Relaxed structures: GaAlN2

One point defect at a time was put into strained GaAlN2: Al interstitial; Cu interstitial. The perfect cell has 32 atoms. Its lattice was held, and the atoms relaxed.

GaAlN2 (P3m1), under +2% of biaxial strain in the (0001) plane, relaxed in PBE:
{"group": "P3m1", "cell": {"a": 3.237, "c": 10.174}, "sites": [["Al", "1a", 0, 0, 0.7514], ["Al", "1b", "1/3", "2/3", 0.994], ["Ga", "1a", 0, 0, 0.2446], ["Ga", "1b", "1/3", "2/3", 0.5015], ["N", "1a", 0, 0, 0.4399], ["N", "1a", 0, 0, 0.9392], ["N", "1b", "1/3", "2/3", 0.1822], ["N", "1b", "1/3", "2/3", 0.6973]]}

A neutral Al interstitial in GaAlN2 (P3m1), under +2% of biaxial strain in the (0001) plane, 32-atom cell, relaxed in PBE:
33
Lattice="-3.2367 5.6061 0 -3.2367 -5.6061 0 0 0 10.1742" pbc="T T T"
N -3.221 -1.925 1.803
N -4.896 0.976 1.803
N -3.342 3.677 1.784
N -1.673 0.903 1.978
Ga -3.392 -0.089 2.336
Ga -1.667 2.883 2.289
Ga -3.192 5.524 2.289
Ga -1.654 -2.824 2.526
Al -1.715 0.879 4.04
N -1.695 2.845 4.232
N -3.239 5.519 4.232
N -3.323 -0.05 4.34
N -1.634 -2.812 4.483
Ga -3.243 3.734 5.027
Ga -3.29 -1.887 5.057
Ga -4.898 0.898 5.057
Ga -0.849 1.378 6.077
N -3.248 -1.812 7.143
N -4.811 0.896 7.143
N -3.231 3.74 7.092
Al -1.63 -2.81 7.606
Al -4.885 -2.677 7.828
Al -6.379 -0.089 7.828
Al -3.239 -0.001 7.76
N -1.609 0.94 7.825
N -1.64 -2.815 9.505
N -4.876 -2.734 9.697
N -6.424 -0.052 9.697
N -3.293 -0.032 9.675
Al -1.632 0.926 9.92
Al -3.221 -1.877 10.112
Al -4.854 0.952 10.112
Al -3.298 3.702 10.12

A neutral Cu interstitial in GaAlN2 (P3m1), under +2% of biaxial strain in the (0001) plane, 32-atom cell, relaxed in PBE:
{"group": "P3m1", "cell": {"a": 6.473, "c": 10.174}, "sites": [["Al", "1b", "1/3", "2/3", 0.7553], ["Al", "1c", "2/3", "1/3", 0.9972], ["Al", "3d", 0.1672, 0.3344, 0.9938], ["Al", "3d", 0.3487, 0.1744, 0.7594], ["Cu", "1a", 0, 0, 0.6302], ["Ga", "1b", "1/3", "2/3", 0.2377], ["Ga", "1c", "2/3", "1/3", 0.4971], ["Ga", "3d", 0.1689, 0.3377, 0.4903], ["Ga", "3d", 0.3351, 0.1676, 0.2398], ["N", "1b", "1/3", "2/3", 0.4341], ["N", "1b", "1/3", "2/3", 0.9418], ["N", "1c", "2/3", "1/3", 0.1796], ["N", "1c", "2/3", "1/3", 0.6963], ["N", "3d", 0.1664, 0.3328, 0.1801], ["N", "3d", 0.1701, 0.3402, 0.7044], ["N", "3d", 0.3355, 0.1678, 0.9425], ["N", "3d", 0.3399, 0.17, 0.4331]]}
